Relaxed structures: MoGeSi

One point defect at a time was put into MoGeSi: Ge vacancy (10-fold site); Ge vacancy (8-fold site). The perfect cell has 24 atoms. Its lattice was held, and the atoms relaxed.

A neutral Ge vacancy (10-fold site) in MoGeSi (Pmn21), 24-atom cell, relaxed in PBE:
23
Lattice="6.8207 0 0 3.4103 -6.2485 0 -3.4103 0 -8.5231" pbc="T T T"
Ge -1.705 -0.734 -8.24
Ge 1.705 -0.739 -8.191
Ge 0.005 -5.077 -7.424
Ge 3.406 -5.077 -7.424
Mo 1.705 -3.095 -7.042
Mo 5.116 -3.086 -7.044
Mo -1.705 -0.021 -5.748
Mo 1.705 -0.047 -5.697
Si -0.026 -2.032 -5.331
Si 3.436 -2.032 -5.331
Si 1.705 -3.789 -4.578
Si 5.116 -3.835 -4.608
Ge 3.44 -5.556 -3.908
Ge 6.791 -5.556 -3.908
Ge 5.116 -1.162 -3.153
Mo 3.425 -3.161 -2.793
Mo 6.806 -3.161 -2.793
Mo 3.372 -6.181 -1.461
Mo 6.859 -6.181 -1.461
Si 5.116 -4.253 -1.118
Si 8.526 -4.21 -1.079
Si 3.413 -2.414 -0.387
Si 6.818 -2.414 -0.387

A neutral Ge vacancy (8-fold site) in MoGeSi (Pmn21), 24-atom cell, relaxed in PBE:
23
Lattice="6.8207 0 0 3.4103 -6.2485 0 -3.4103 0 -8.5231" pbc="T T T"
Ge -1.688 -0.751 -8.196
Ge 1.688 -0.751 -8.196
Ge 0 -5.108 -7.404
Ge 3.41 -5.09 -7.427
Mo 1.699 -3.101 -7.026
Mo 5.122 -3.101 -7.026
Mo -1.705 -0.006 -5.718
Mo 1.705 -0.006 -5.718
Si 0 -1.988 -5.324
Si 3.41 -2.037 -5.292
Si 1.555 -3.908 -4.564
Si 5.265 -3.908 -4.564
Ge 3.41 -5.442 -3.926
Ge 1.739 -1.112 -3.24
Ge 5.082 -1.112 -3.24
Mo 3.41 -3.145 -2.776
Mo 6.821 -3.064 -2.78
Mo 3.41 -6.228 -1.472
Mo 6.821 -6.246 -1.518
Si 5.148 -4.243 -1.116
Si 8.493 -4.243 -1.116
Si 3.41 -2.464 -0.357
Si 6.821 -2.435 -0.342
